Relaxed structures: Sn2SSe

The S and Se atoms of Sn2SSe were arranged in different patterns on the sites that they share. All patterns used one cell of 16 atoms with 8 of these sites, and the atoms and the lattice relaxed.

Sn2SSe (P4/mmm), relaxed in PBE (VASP):
{"group": "P4/mmm", "cell": {"a": 4.212, "c": 5.957}, "sites": [["S", "1b", 0, 0, 0.5], ["Se", "1c", 0.5, 0.5, 0], ["Sn", "1a", 0, 0, 0], ["Sn", "1d", 0.5, 0.5, 0.5]]}

Sn2SSe (Imma), unstable to distortion according to a learned potential, relaxed in PBE (VASP):
{"group": "Imma", "cell": {"a": 8.42, "b": 11.906, "c": 8.418}, "sites": [["S", "4b", 0, 0, 0.5], ["S", "4c", 0.25, 0.25, 0.25], ["Se", "4a", 0, 0, 0], ["Se", "4d", 0.25, 0.25, 0.75], ["Sn", "4e", 0, 0.25, 0.0073], ["Sn", "4e", 0, 0.25, 0.4936], ["Sn", "8g", 0.25, 0.0034, 0.25]]}

Sn2SSe (Fd-3m), relaxed in PBE (VASP):
{"group": "Fd-3m", "origin": 2, "cell": {"a": 11.899}, "sites": [["S", "16c", 0, 0, 0], ["Se", "16d", 0, 0, 0.5], ["Sn", "32e", 0.0034, 0.0034, 0.2466]]}
